Relaxed structures: YSc4

In YSc4, every Y atom was replaced by Gd or Dy. Each began in the structure of YSc4, and the atoms and the lattice relaxed within its symmetry.

YSc4 (I4/mmm), relaxed in PBEsol:
{"group": "I4/mmm", "cell": {"a": 3.296, "c": 22.984}, "sites": [["Sc", "4e", 0, 0, 0.2018], ["Sc", "4e", 0, 0, 0.3941], ["Y", "2a", 0, 0, 0]]}

DySc4 (I4/mmm), spin-polarized, relaxed in HSE06 (doubtful):
{"group": "I4/mmm", "cell": {"a": 3.377, "c": 23.773}, "sites": [["Dy", "2a", 0, 0, 0], ["Sc", "4e", 0, 0, 0.2015], ["Sc", "4e", 0, 0, 0.3926]]}
